Relaxed structures: CaCuO2

In CaCuO2, every Ca atom was replaced by Sr, Cd or Pb. Each began in the structure of CaCuO2, and the atoms and the lattice relaxed within its symmetry.

CdCuO2 (P4/mmm), unstable to distortion according to a learned potential, relaxed in PBEsol (VASP):
{"group": "P4/mmm", "cell": {"a": 3.831, "c": 3.112}, "sites": [["Cd", "1d", 0.5, 0.5, 0.5], ["Cu", "1a", 0, 0, 0], ["O", "2f", 0, 0.5, 0]]}

PbCuO2 (P4/mmm), unstable to distortion according to a learned potential, relaxed in PBEsol (VASP):
{"group": "P4/mmm", "cell": {"a": 3.913, "c": 3.517}, "sites": [["Cu", "1a", 0, 0, 0], ["O", "2f", 0, 0.5, 0], ["Pb", "1d", 0.5, 0.5, 0.5]]}

SrCuO2 (P4/mmm), held on the lattice of CaCuO2, relaxed in PBEsol (VASP):
{"group": "P4/mmm", "cell": {"a": 3.824, "c": 3.153}, "sites": [["Cu", "1a", 0, 0, 0], ["O", "2f", 0, 0.5, 0], ["Sr", "1d", 0.5, 0.5, 0.5]]}
